Relaxed structures: KLaHfSnO6

In KLaHfSnO6, every Sn atom was replaced by Ti, Zr, Nb or Pb. Each began in the structure of KLaHfSnO6, and the atoms and the lattice relaxed within its symmetry.

KLaHfSnO6 (F-43m), unstable to distortion according to a learned potential, relaxed in PBEsol (GPAW):
{"group": "F-43m", "cell": {"a": 8.143}, "sites": [["Hf", "4a", 0, 0, 0], ["K", "4c", 0.25, 0.25, 0.25], ["La", "4d", 0.25, 0.25, 0.75], ["O", "24f", 0, 0, 0.2511], ["Sn", "4b", 0, 0, 0.5]]}

KLaHfTiO6 (F-43m), unstable to distortion according to a learned potential, relaxed in PBEsol (GPAW):
{"group": "F-43m", "cell": {"a": 7.989}, "sites": [["Hf", "4a", 0, 0, 0], ["K", "4c", 0.25, 0.25, 0.25], ["La", "4d", 0.25, 0.25, 0.75], ["O", "24f", 0, 0, 0.2568], ["Ti", "4b", 0, 0, 0.5]]}

KLaHfNbO6 (F-43m), unstable to distortion according to a learned potential, relaxed in PBEsol (GPAW):
{"group": "F-43m", "cell": {"a": 8.1}, "sites": [["Hf", "4a", 0, 0, 0], ["K", "4c", 0.25, 0.25, 0.25], ["La", "4d", 0.25, 0.25, 0.75], ["Nb", "4b", 0, 0, 0.5], ["O", "24f", 0, 0, 0.2543]]}
